Crystal record: Ga2SbCl (R-3m)

This crystal was modelled from In2PCl (R-3m; itself made from InTe by substitution) by replacing P by Sb, then replacing In by Ga.

The geometry is from PBEsol (VASP, 500 eV cutoff) under symmetry constraints. Values from the machine-learned potential PET-OMat-S follow a separate relaxation.

Computing times, on virtual CPUs of a shared server
Method | k-points | One run
PBEsol (VASP) | 10×10×10 | 97 s on 1 CPU
PET-OMat-S | n/a | under 1 s on 1 CPU
One run is the wall time to compute the 4-atom cell from scratch, at fixed geometry with those k-points, plus any analysis of its bands, orbitals and charges, which differs between methods.

A machine-learned potential finds that this structure, once disturbed, distorts and gains at least 143 meV per atom. The density of states is a broadened average over interpolated bands, and can be 20% or more from the value at the Fermi level itself. The Fermi velocity is from interpolated bands, which at times puts it 10 to 20% too low.

The crystal is trigonal (R-3m). Its primitive cell in extended XYZ format, in Å:
4
Lattice="2.074 3.5922 0 -2.074 3.5922 0 0 -2.3948 6.4533" pbc="T T T"
Sb 0 0 0
Cl 0 2.395 3.227
Ga 0 0 5.035
Ga 0 4.79 1.418

Formation energy (eV/atom): PBEsol gives −0.176, PET-OMat-S gives −0.258
Volume per atom (Å³): PBEsol gives 24.04, PET-OMat-S gives 25.65
Density of states at E_F (states/eV per atom): PBEsol gives 0.46
Mean Fermi velocity (10⁵ m/s): PBEsol gives 5.6

It has no band gap in PBEsol, and the states at the Fermi level are mainly Ga s, Ga p and Sb p.

At 0 K, PET-OMat-S finds it unstable against strain.